Crystal record: KSrI2Br (P4/mmm)

This crystal was built from CsPbI2Br (P4/mmm) by replacing Cs by K, then replacing Pb by Sr.

The geometry is from PBEsol (GPAW, 550 eV cutoff) under symmetry constraints. Single-point runs followed with G0W0@LDA (ABINIT). Values from the machine-learned potential MACE-MPA-0+D3(BJ) follow a separate relaxation.

Computing times, on virtual CPUs of a shared server
Method | k-points | One run
PBEsol (GPAW) | 4×4×5 | 79 s on 2 CPUs
r2SCAN+rVV10 (VASP) | 4×4×5 | not given
HSE06 (VASP) | 3×3×3 | not given
G0W0@LDA (ABINIT) | 2×2×2 | not given
MACE-MPA-0+D3(BJ) | n/a | under 1 s on 1 CPU
One run is the wall time to compute the 5-atom cell from scratch, at fixed geometry with those k-points, plus any analysis of its bands, orbitals and charges, which differs between methods.

A machine-learned potential finds that this structure, once disturbed, distorts and gains at least 79 meV per atom. The G0W0@LDA gap is rough, as its k-mesh is coarse. Spin-orbit coupling is left out of the properties listed below, though the crystal holds I. The formation energy's elemental references include the Br2 molecule and the I2 molecule.

The crystal is tetragonal (P4/mmm). Its primitive cell in fractional coordinates:
a, b, c = 6.356, 6.356, 5.828 Å; α, β, γ = 90°, 90°, 90°
Br 0 0 0.5
I 0 0.5 0
I 0.5 0 0
K 0.5 0.5 0.5
Sr 0 0 0

Sr has 2 Br at 2.91 and 4 I at 3.18 Å.

Property | PBEsol | G0W0@LDA | MACE-MPA-0+D3(BJ)
Band gap (eV) | 3.28 | 5.17 | n/a
Formation energy (eV/atom) | −1.811 | n/a | −1.944
Volume per atom (Å³) | 47.09 | n/a | 47.38
Bulk modulus (GPa) | 16 | n/a | 14
Harmonic-mean electron mass (m_e) | 0.381 | n/a | n/a
Shear modulus (GPa) | 6 | n/a | 7

In PBEsol the gap is indirect; the valence edge is mainly I p; the conduction edge is mainly I s and K s.

At 0 K, PBEsol finds it unstable, with imaginary vibration at the zone centre (down to 51i cm⁻¹).